Relaxed structures from a DFT study of Si (Fd-3m) with Te on 0.463% of the Si sites (2.3×10²⁰ cm⁻³); periodic array of neutral dopants, at the undoped r2SCAN lattice

They can include metastable forms, forms that only their symmetry keeps from distorting, and reference structures, such as a clean host or a free molecule. Many lattices were held, and may come from another functional.

A doped cell (215 Si and 1 Te atoms, net moment 0.1 μB), relaxed in r2SCAN on the undoped crystal's lattice:
216
Lattice="16.333 0 0 0 16.333 0 0 0 16.333" pbc="T T T"
Si 0.64 0.659 0.721
Si 6.165 0.702 0.721
Si 11.569 0.681 0.683
Si 3.425 3.443 0.721
Si 8.854 3.407 0.685
Si 14.287 3.403 0.681
Si 0.68 6.13 0.681
Si 6.129 6.132 0.685
Si 11.569 6.127 0.682
Si 3.403 8.847 0.683
Si 8.849 8.847 0.682
Si 14.289 8.847 0.682
Si 0.676 11.562 0.685
Si 6.126 11.564 0.681
Si 11.569 11.567 0.682
Si 3.381 14.251 0.721
Si 8.852 14.291 0.681
Si 14.285 14.287 0.685
Si 10.212 2.042 2.045
Si 7.486 4.764 2.042
Si 12.928 4.765 2.043
Si 4.764 7.49 2.045
Si 10.208 7.486 2.043
Si 15.651 7.488 2.043
Si 2.041 10.205 2.045
Si 7.487 10.206 2.043
Si 12.93 10.208 2.043
Si 10.211 12.929 2.043
Si 15.652 12.93 2.042
Si 12.927 15.652 2.045
Si 4.765 2.043 2.057
Si 15.633 2.048 2.061
Si 2.035 4.783 2.061
Si 4.77 12.911 2.061
Si 7.505 15.646 2.061
Si 2.04 15.651 2.057
Si 3.403 0.681 3.414
Si 8.86 0.684 3.415
Si 14.279 0.678 3.415
Si 0.68 3.403 3.408
Si 6.129 3.407 3.41
Si 11.569 3.404 3.405
Si 3.406 6.137 3.415
Si 8.848 6.126 3.404
Si 14.292 6.124 3.402
Si 0.679 8.847 3.405
Si 6.126 8.847 3.405
Si 11.569 8.847 3.403
Si 3.4 11.557 3.415
Si 8.846 11.57 3.402
Si 14.291 11.568 3.404
Si 0.676 14.287 3.41
Si 6.126 14.291 3.408
Si 11.569 14.29 3.405
Si 2.039 2.044 4.769
Si 7.489 2.042 4.767
Si 12.925 2.043 4.769
Si 4.764 4.767 4.767
Si 10.208 4.765 4.764
Si 15.651 4.765 4.766
Si 2.04 7.491 4.769
Si 7.487 7.486 4.764
Si 12.931 7.485 4.763
Si 4.765 10.203 4.769
Si 10.207 10.209 4.763
Si 15.651 10.208 4.764
Si 2.041 12.927 4.767
Si 7.487 12.929 4.766
Si 12.93 12.929 4.764
Si 4.766 15.65 4.769
Si 10.214 15.651 4.769
Si 15.649 15.652 4.767
Si 0.678 0.681 6.125
Si 6.127 0.681 6.125
Si 11.569 0.681 6.125
Si 3.403 3.405 6.125
Si 8.849 3.404 6.125
Si 14.289 3.404 6.125
Si 0.679 6.127 6.125
Si 6.126 6.127 6.125
Si 11.569 6.125 6.125
Si 3.403 8.847 6.125
Si 8.848 8.847 6.125
Si 14.291 8.847 6.125
Si 0.679 11.567 6.125
Si 6.126 11.567 6.125
Si 11.569 11.569 6.125
Si 3.403 14.289 6.125
Si 8.849 14.29 6.125
Si 14.289 14.29 6.125
Si 4.766 2.044 7.481
Si 10.214 2.043 7.48
Si 15.649 2.042 7.482
Si 2.041 4.767 7.482
Si 7.487 4.765 7.483
Si 12.93 4.765 7.486
Si 4.765 7.491 7.48
Si 10.207 7.485 7.487
Si 15.651 7.486 7.486
Si 2.04 10.203 7.48
Si 7.487 10.208 7.486
Si 12.931 10.209 7.487
Si 4.764 12.927 7.482
Si 10.208 12.929 7.486
Si 15.651 12.929 7.483
Si 2.039 15.65 7.481
Si 7.489 15.652 7.482
Si 12.925 15.651 7.48
Si 3.403 0.681 8.836
Si 8.86 0.678 8.834
Si 14.279 0.684 8.834
Si 0.676 3.407 8.84
Si 6.126 3.403 8.842
Si 11.569 3.404 8.845
Si 3.4 6.137 8.834
Si 8.846 6.124 8.848
Si 14.291 6.126 8.846
Si 0.679 8.847 8.845
Si 6.126 8.847 8.845
Si 11.569 8.847 8.847
Si 3.406 11.557 8.834
Si 8.848 11.568 8.846
Si 14.292 11.57 8.848
Si 0.68 14.291 8.842
Si 6.129 14.287 8.84
Si 11.569 14.29 8.845
Si 2.04 2.043 10.193
Si 7.505 2.048 10.189
Si 12.927 2.042 10.205
Si 4.77 4.783 10.189
Si 10.211 4.765 10.207
Si 15.652 4.764 10.208
Si 2.041 7.49 10.205
Si 7.487 7.488 10.207
Si 12.93 7.486 10.207
Si 4.764 10.205 10.205
Si 10.208 10.208 10.207
Si 15.651 10.206 10.207
Si 2.035 12.911 10.189
Si 7.486 12.93 10.208
Si 12.928 12.929 10.207
Si 15.633 15.646 10.189
Si 4.765 15.651 10.193
Si 10.212 15.652 10.205
Si 0.64 0.702 11.529
Si 6.165 0.659 11.529
Si 3.381 3.443 11.529
Si 3.425 14.251 11.529
Si 11.569 0.681 11.567
Si 8.852 3.403 11.569
Si 14.285 3.407 11.565
Si 0.676 6.132 11.565
Si 6.126 6.13 11.569
Si 11.569 6.127 11.568
Si 3.403 8.847 11.567
Si 8.849 8.847 11.568
Si 14.289 8.847 11.568
Si 0.68 11.564 11.569
Si 6.129 11.562 11.565
Si 11.569 11.567 11.568
Si 8.854 14.287 11.565
Si 14.287 14.291 11.569
Si 4.938 2.216 12.756
Si 1.867 15.478 12.756
Si 10.213 2.044 12.928
Si 15.637 2.043 12.929
Si 2.04 4.779 12.929
Si 7.505 4.783 12.924
Si 12.927 4.767 12.93
Si 4.766 7.491 12.928
Si 10.214 7.491 12.929
Si 15.649 7.49 12.93
Si 2.039 10.203 12.928
Si 7.489 10.205 12.93
Si 12.925 10.203 12.929
Si 4.765 12.915 12.929
Si 10.212 12.927 12.93
Si 15.633 12.911 12.924
Si 7.501 15.651 12.929
Si 12.925 15.65 12.928
Te 3.403 0.681 14.291
Si 8.858 0.681 14.291
Si 14.28 0.681 14.291
Si 0.64 3.443 14.27
Si 6.165 3.443 14.313
Si 11.569 3.405 14.291
Si 3.403 6.136 14.291
Si 8.86 6.137 14.294
Si 14.279 6.137 14.288
Si 0.678 8.847 14.291
Si 6.127 8.847 14.291
Si 11.569 8.847 14.291
Si 3.403 11.558 14.291
Si 8.86 11.557 14.288
Si 14.279 11.557 14.294
Si 0.64 14.251 14.313
Si 6.165 14.251 14.27
Si 11.569 14.289 14.291
Si 7.501 2.043 15.654
Si 12.925 2.044 15.655
Si 4.765 4.779 15.654
Si 10.212 4.767 15.653
Si 15.633 4.783 15.659
Si 2.039 7.491 15.655
Si 7.489 7.49 15.653
Si 12.925 7.491 15.654
Si 4.766 10.203 15.655
Si 10.214 10.203 15.654
Si 15.649 10.205 15.653
Si 2.04 12.915 15.654
Si 7.505 12.911 15.659
Si 12.927 12.927 15.653
Si 10.213 15.65 15.655
Si 15.637 15.651 15.654
Si 1.867 2.216 15.827
Si 4.938 15.478 15.827
